Relaxed structures: NbSi4C5

One point defect at a time was put into NbSi4C5: C vacancy (site 5 of 5); Si vacancy (site 4 of 4); Li interstitial. The perfect cell has 70 atoms. Its lattice was held, and the atoms relaxed.

NbSi4C5 (P3m1), relaxed in r2SCAN:
{"group": "P3m1", "cell": {"a": 3.125, "c": 13.144}, "sites": [["C", "1a", 0, 0, 0.6316], ["C", "1b", "1/3", "2/3", 0.059], ["C", "1b", "1/3", "2/3", 0.4418], ["C", "1c", "2/3", "1/3", 0.2503], ["C", "1c", "2/3", "1/3", 0.8694], ["Nb", "1a", 0, 0, 0.7971], ["Si", "1b", "1/3", "2/3", 0.2043], ["Si", "1b", "1/3", "2/3", 0.5877], ["Si", "1c", "2/3", "1/3", 0.0131], ["Si", "1c", "2/3", "1/3", 0.3958]]}

A neutral C vacancy (site 5 of 5) in NbSi4C5 (P3m1), 70-atom cell, relaxed in r2SCAN:
{"group": "P3", "cell": {"a": 8.268, "c": 13.144}, "sites": [["C", "1a", 0, 0, 0.3692], ["C", "1b", "1/3", "2/3", 0.129], ["C", "1c", "2/3", "1/3", 0.5587], ["C", "1c", "2/3", "1/3", 0.9407], ["C", "3d", 0.0486, 0.2381, 0.7492], ["C", "3d", 0.0504, 0.238, 0.13], ["C", "3d", 0.0946, 0.4758, 0.5602], ["C", "3d", 0.0949, 0.4762, 0.9406], ["C", "3d", 0.1426, 0.7145, 0.3705], ["C", "3d", 0.238, 0.1899, 0.5588], ["C", "3d", 0.2381, 0.1899, 0.9406], ["C", "3d", 0.4287, 0.1438, 0.3696], ["C", "3d", 0.4741, 0.3767, 0.1305], ["C", "3d", 0.4752, 0.3804, 0.7491], ["Nb", "1a", 0, 0, 0.2017], ["Nb", "3d", 0.1444, 0.7121, 0.2043], ["Nb", "3d", 0.4271, 0.1374, 0.2006], ["Si", "1b", "1/3", "2/3", 0.5897], ["Si", "1b", "1/3", "2/3", 0.9884], ["Si", "1c", "2/3", "1/3", 0.4113], ["Si", "1c", "2/3", "1/3", 0.7976], ["Si", "3d", 0.048, 0.2372, 0.6036], ["Si", "3d", 0.0484, 0.2369, 0.9887], ["Si", "3d", 0.0826, 0.4661, 0.7993], ["Si", "3d", 0.0945, 0.4758, 0.408], ["Si", "3d", 0.2379, 0.1897, 0.4113], ["Si", "3d", 0.2383, 0.1909, 0.7973], ["Si", "3d", 0.4752, 0.3785, 0.9891], ["Si", "3d", 0.4756, 0.3795, 0.6035]]}

A neutral C vacancy (site 5 of 5) in NbSi4C5 (P3m1), 70-atom cell, relaxed in PBEsol:
{"group": "P3", "cell": {"a": 8.254, "c": 13.121}, "sites": [["C", "1a", 0, 0, 0.3686], ["C", "1b", "1/3", "2/3", 0.1301], ["C", "1c", "2/3", "1/3", 0.5585], ["C", "1c", "2/3", "1/3", 0.9409], ["C", "3d", 0.049, 0.2381, 0.131], ["C", "3d", 0.0493, 0.2386, 0.7491], ["C", "3d", 0.094, 0.4753, 0.5599], ["C", "3d", 0.0952, 0.4764, 0.9407], ["C", "3d", 0.1427, 0.7145, 0.3695], ["C", "3d", 0.238, 0.1899, 0.5585], ["C", "3d", 0.238, 0.1899, 0.9409], ["C", "3d", 0.4286, 0.1436, 0.3688], ["C", "3d", 0.4744, 0.3782, 0.1311], ["C", "3d", 0.4751, 0.3806, 0.7491], ["Nb", "1a", 0, 0, 0.2033], ["Nb", "3d", 0.144, 0.7134, 0.2037], ["Nb", "3d", 0.4283, 0.14, 0.202], ["Si", "1b", "1/3", "2/3", 0.5893], ["Si", "1b", "1/3", "2/3", 0.9888], ["Si", "1c", "2/3", "1/3", 0.411], ["Si", "1c", "2/3", "1/3", 0.7974], ["Si", "3d", 0.048, 0.237, 0.6033], ["Si", "3d", 0.0482, 0.2371, 0.9888], ["Si", "3d", 0.0852, 0.4681, 0.7988], ["Si", "3d", 0.0952, 0.4763, 0.4085], ["Si", "3d", 0.2381, 0.1902, 0.411], ["Si", "3d", 0.2385, 0.1904, 0.7972], ["Si", "3d", 0.4753, 0.379, 0.9889], ["Si", "3d", 0.4755, 0.3792, 0.6033]]}

A neutral Si vacancy (site 4 of 4) in NbSi4C5 (P3m1), 70-atom cell, relaxed in r2SCAN:
{"group": "P3", "cell": {"a": 8.268, "c": 13.144}, "sites": [["C", "1a", 0, 0, 0.3672], ["C", "1b", "1/3", "2/3", 0.1301], ["C", "1b", "1/3", "2/3", 0.7626], ["C", "1c", "2/3", "1/3", 0.5592], ["C", "1c", "2/3", "1/3", 0.9415], ["C", "3d", 0.0469, 0.2379, 0.7497], ["C", "3d", 0.051, 0.2387, 0.1309], ["C", "3d", 0.0651, 0.4528, 0.5516], ["C", "3d", 0.0924, 0.4745, 0.9422], ["C", "3d", 0.144, 0.7149, 0.3675], ["C", "3d", 0.2354, 0.1926, 0.5583], ["C", "3d", 0.2378, 0.1907, 0.9413], ["C", "3d", 0.429, 0.1477, 0.3662], ["C", "3d", 0.4743, 0.3752, 0.1319], ["C", "3d", 0.4758, 0.3804, 0.7497], ["Nb", "1a", 0, 0, 0.2012], ["Nb", "3d", 0.1427, 0.7116, 0.2047], ["Nb", "3d", 0.4267, 0.1374, 0.2043], ["Si", "1b", "1/3", "2/3", 0.9831], ["Si", "1c", "2/3", "1/3", 0.4148], ["Si", "1c", "2/3", "1/3", 0.7951], ["Si", "3d", 0.0453, 0.2379, 0.6043], ["Si", "3d", 0.0473, 0.2381, 0.9861], ["Si", "3d", 0.0972, 0.4781, 0.4142], ["Si", "3d", 0.0974, 0.4783, 0.7937], ["Si", "3d", 0.2369, 0.1913, 0.414], ["Si", "3d", 0.2379, 0.1908, 0.7951], ["Si", "3d", 0.4742, 0.3802, 0.6046], ["Si", "3d", 0.4761, 0.3801, 0.9868]]}

A neutral Si vacancy (site 4 of 4) in NbSi4C5 (P3m1), 70-atom cell, relaxed in PBEsol:
{"group": "P3", "cell": {"a": 8.254, "c": 13.121}, "sites": [["C", "1a", 0, 0, 0.3668], ["C", "1b", "1/3", "2/3", 0.1296], ["C", "1b", "1/3", "2/3", 0.761], ["C", "1c", "2/3", "1/3", 0.5595], ["C", "1c", "2/3", "1/3", 0.9417], ["C", "3d", 0.0468, 0.2376, 0.7498], ["C", "3d", 0.0498, 0.2391, 0.1319], ["C", "3d", 0.0665, 0.4541, 0.5516], ["C", "3d", 0.0926, 0.4745, 0.9419], ["C", "3d", 0.1438, 0.715, 0.3667], ["C", "3d", 0.2353, 0.1921, 0.5583], ["C", "3d", 0.2377, 0.1907, 0.9417], ["C", "3d", 0.4291, 0.1472, 0.3664], ["C", "3d", 0.475, 0.3774, 0.1322], ["C", "3d", 0.4757, 0.3802, 0.7499], ["Nb", "1a", 0, 0, 0.2022], ["Nb", "3d", 0.1428, 0.7121, 0.2042], ["Nb", "3d", 0.428, 0.1401, 0.2051], ["Si", "1b", "1/3", "2/3", 0.9829], ["Si", "1c", "2/3", "1/3", 0.4147], ["Si", "1c", "2/3", "1/3", 0.7952], ["Si", "3d", 0.0455, 0.2377, 0.6043], ["Si", "3d", 0.0472, 0.2382, 0.9865], ["Si", "3d", 0.097, 0.4779, 0.7935], ["Si", "3d", 0.0976, 0.4785, 0.4133], ["Si", "3d", 0.237, 0.1913, 0.4134], ["Si", "3d", 0.2378, 0.1908, 0.7954], ["Si", "3d", 0.4737, 0.3795, 0.6046], ["Si", "3d", 0.4761, 0.3803, 0.9869]]}

A neutral Li interstitial in NbSi4C5 (P3m1), 70-atom cell, relaxed in r2SCAN:
{"group": "P3", "cell": {"a": 8.268, "c": 13.144}, "sites": [["C", "1a", 0, 0, 0.3707], ["C", "1b", "1/3", "2/3", 0.1282], ["C", "1b", "1/3", "2/3", 0.7492], ["C", "1c", "2/3", "1/3", 0.559], ["C", "1c", "2/3", "1/3", 0.939], ["C", "3d", 0.0405, 0.2337, 0.1293], ["C", "3d", 0.0474, 0.2377, 0.7495], ["C", "3d", 0.0943, 0.4754, 0.5598], ["C", "3d", 0.095, 0.4757, 0.9396], ["C", "3d", 0.1438, 0.7143, 0.3686], ["C", "3d", 0.2379, 0.1908, 0.5583], ["C", "3d", 0.238, 0.1912, 0.9402], ["C", "3d", 0.4288, 0.1451, 0.3697], ["C", "3d", 0.4758, 0.3806, 0.7495], ["C", "3d", 0.4835, 0.3831, 0.1278], ["Li", "1b", "1/3", "2/3", 0.3179], ["Nb", "1a", 0, 0, 0.2099], ["Nb", "3d", 0.1366, 0.7158, 0.1928], ["Nb", "3d", 0.4278, 0.1437, 0.2043], ["Si", "1b", "1/3", "2/3", 0.6045], ["Si", "1b", "1/3", "2/3", 0.9848], ["Si", "1c", "2/3", "1/3", 0.4135], ["Si", "1c", "2/3", "1/3", 0.7948], ["Si", "3d", 0.0461, 0.2374, 0.9858], ["Si", "3d", 0.047, 0.2371, 0.6047], ["Si", "3d", 0.0883, 0.4706, 0.4162], ["Si", "3d", 0.0951, 0.4759, 0.7951], ["Si", "3d", 0.2378, 0.1905, 0.7955], ["Si", "3d", 0.2389, 0.1937, 0.4124], ["Si", "3d", 0.4757, 0.3801, 0.6049], ["Si", "3d", 0.4774, 0.3815, 0.9851]]}

A neutral Li interstitial in NbSi4C5 (P3m1), 70-atom cell, relaxed in PBEsol:
{"group": "P3", "cell": {"a": 8.254, "c": 13.121}, "sites": [["C", "1a", 0, 0, 0.3696], ["C", "1b", "1/3", "2/3", 0.1287], ["C", "1b", "1/3", "2/3", 0.7492], ["C", "1c", "2/3", "1/3", 0.5588], ["C", "1c", "2/3", "1/3", 0.9395], ["C", "3d", 0.0408, 0.2336, 0.1301], ["C", "3d", 0.0474, 0.2377, 0.7495], ["C", "3d", 0.0943, 0.4755, 0.5596], ["C", "3d", 0.095, 0.4757, 0.9398], ["C", "3d", 0.1437, 0.7143, 0.3676], ["C", "3d", 0.2379, 0.1907, 0.558], ["C", "3d", 0.2379, 0.1911, 0.9405], ["C", "3d", 0.4289, 0.1454, 0.3689], ["C", "3d", 0.4758, 0.3806, 0.7496], ["C", "3d", 0.4827, 0.3826, 0.1288], ["Li", "1b", "1/3", "2/3", 0.319], ["Nb", "1a", 0, 0, 0.209], ["Nb", "3d", 0.1375, 0.7159, 0.194], ["Nb", "3d", 0.4283, 0.1439, 0.2046], ["Si", "1b", "1/3", "2/3", 0.6041], ["Si", "1b", "1/3", "2/3", 0.9849], ["Si", "1c", "2/3", "1/3", 0.413], ["Si", "1c", "2/3", "1/3", 0.7948], ["Si", "3d", 0.0464, 0.2376, 0.986], ["Si", "3d", 0.047, 0.237, 0.6045], ["Si", "3d", 0.0878, 0.4703, 0.4158], ["Si", "3d", 0.0951, 0.4759, 0.795], ["Si", "3d", 0.2378, 0.1904, 0.7954], ["Si", "3d", 0.2386, 0.1935, 0.4118], ["Si", "3d", 0.4757, 0.38, 0.6047], ["Si", "3d", 0.4771, 0.3814, 0.9854]]}
